Relaxed structures: Bi2WO6

Biaxial strain was applied to Bi2WO6 in the (100) plane. Positive strain is tensile. The atoms and the rest of the lattice relaxed, so that the only stress is the imposed one.

Bi2WO6 (C2/m), -1% biaxial strain in the (100) plane, relaxed in r2SCAN (VASP):
{"group": "C2/m", "cell": {"a": 16.386, "b": 3.78, "c": 8.171, "beta": 101.69}, "sites": [["Bi", "4i", 0.1664, 0, 0.0691], ["Bi", "4i", 0.1802, 0, 0.6052], ["O", "4i", 0.0078, 0, 0.6861], ["O", "4i", 0.0705, 0.5, 0.1645], ["O", "4i", 0.0774, 0.5, 0.5092], ["O", "4i", 0.1091, 0.5, 0.8401], ["O", "4i", 0.2324, 0, 0.3651], ["O", "4i", 0.2472, 0.5, 0.1186], ["W", "4i", 0.0043, 0.5, 0.705]]}

Bi2WO6 (C2/m), -1% biaxial strain in the (100) plane, relaxed in PBEsol (VASP):
{"group": "C2/m", "cell": {"a": 16.327, "b": 3.77, "c": 8.132, "beta": 101.42}, "sites": [["Bi", "4i", 0.1659, 0, 0.0705], ["Bi", "4i", 0.1799, 0, 0.6066], ["O", "4i", 0.0082, 0, 0.6863], ["O", "4i", 0.0713, 0.5, 0.1647], ["O", "4i", 0.0774, 0.5, 0.51], ["O", "4i", 0.1096, 0.5, 0.8415], ["O", "4i", 0.2325, 0, 0.3647], ["O", "4i", 0.2473, 0.5, 0.119], ["W", "4i", 0.0049, 0.5, 0.7048]]}

Bi2WO6 (C2/m), -2% biaxial strain in the (100) plane, relaxed in r2SCAN (VASP):
{"group": "C2/m", "cell": {"a": 16.546, "b": 3.742, "c": 8.089, "beta": 101.35}, "sites": [["Bi", "4i", 0.1661, 0, 0.068], ["Bi", "4i", 0.1802, 0, 0.6062], ["O", "4i", 0.0097, 0, 0.6866], ["O", "4i", 0.0685, 0.5, 0.1602], ["O", "4i", 0.0766, 0.5, 0.5062], ["O", "4i", 0.11, 0.5, 0.8393], ["O", "4i", 0.2329, 0, 0.3654], ["O", "4i", 0.2468, 0.5, 0.1186], ["W", "4i", 0.005, 0.5, 0.7064]]}

Bi2WO6 (C2/m), -2% biaxial strain in the (100) plane, relaxed in PBEsol (VASP):
{"group": "C2/m", "cell": {"a": 16.484, "b": 3.732, "c": 8.05, "beta": 101.05}, "sites": [["Bi", "4i", 0.1657, 0, 0.0694], ["Bi", "4i", 0.1799, 0, 0.6076], ["O", "4i", 0.0101, 0, 0.6865], ["O", "4i", 0.0693, 0.5, 0.1603], ["O", "4i", 0.0767, 0.5, 0.5068], ["O", "4i", 0.1106, 0.5, 0.8402], ["O", "4i", 0.2329, 0, 0.3649], ["O", "4i", 0.2468, 0.5, 0.119], ["W", "4i", 0.0056, 0.5, 0.7062]]}

Bi2WO6 (C2/m), -3% biaxial strain in the (100) plane, relaxed in r2SCAN (VASP):
{"group": "C2/m", "cell": {"a": 16.715, "b": 3.704, "c": 8.006, "beta": 101.02}, "sites": [["Bi", "4i", 0.1659, 0, 0.0669], ["Bi", "4i", 0.1802, 0, 0.607], ["O", "4i", 0.0123, 0, 0.6866], ["O", "4i", 0.0663, 0.5, 0.1555], ["O", "4i", 0.0759, 0.5, 0.5026], ["O", "4i", 0.1111, 0.5, 0.8384], ["O", "4i", 0.2334, 0, 0.3657], ["O", "4i", 0.2464, 0.5, 0.1187], ["W", "4i", 0.0058, 0.5, 0.7079]]}

Bi2WO6 (C2/m), -3% biaxial strain in the (100) plane, relaxed in PBEsol (VASP):
{"group": "C2/m", "cell": {"a": 16.648, "b": 3.694, "c": 7.968, "beta": 100.71}, "sites": [["Bi", "4i", 0.1655, 0, 0.0683], ["Bi", "4i", 0.1798, 0, 0.6085], ["O", "4i", 0.0128, 0, 0.686], ["O", "4i", 0.067, 0.5, 0.1553], ["O", "4i", 0.0761, 0.5, 0.503], ["O", "4i", 0.1117, 0.5, 0.8388], ["O", "4i", 0.2333, 0, 0.3651], ["O", "4i", 0.2463, 0.5, 0.1189], ["W", "4i", 0.0063, 0.5, 0.7077]]}

Bi2WO6 (C2/m), -3% biaxial strain in the (100) plane, other dimensions held, relaxed in r2SCAN (VASP):
{"group": "C2/m", "cell": {"a": 16.213, "b": 3.704, "c": 8.006, "beta": 101.69}, "sites": [["Bi", "4i", 0.1642, 0, 0.066], ["Bi", "4i", 0.1802, 0, 0.6082], ["O", "4i", 0.0105, 0, 0.6853], ["O", "4i", 0.0667, 0.5, 0.152], ["O", "4i", 0.078, 0.5, 0.504], ["O", "4i", 0.1137, 0.5, 0.836], ["O", "4i", 0.2305, 0, 0.3631], ["O", "4i", 0.2456, 0.5, 0.1176], ["W", "4i", 0.005, 0.5, 0.7079]]}

Bi2WO6 (C2/m), -3% biaxial strain in the (100) plane, other dimensions held, relaxed in PBEsol (VASP):
{"group": "C2/m", "cell": {"a": 16.159, "b": 3.694, "c": 7.968, "beta": 101.48}, "sites": [["Bi", "4i", 0.1638, 0, 0.0666], ["Bi", "4i", 0.18, 0, 0.6093], ["O", "4i", 0.0113, 0, 0.6849], ["O", "4i", 0.0669, 0.5, 0.1511], ["O", "4i", 0.0781, 0.5, 0.5042], ["O", "4i", 0.1146, 0.5, 0.8364], ["O", "4i", 0.2304, 0, 0.3627], ["O", "4i", 0.2455, 0.5, 0.1177], ["W", "4i", 0.0056, 0.5, 0.7078]]}
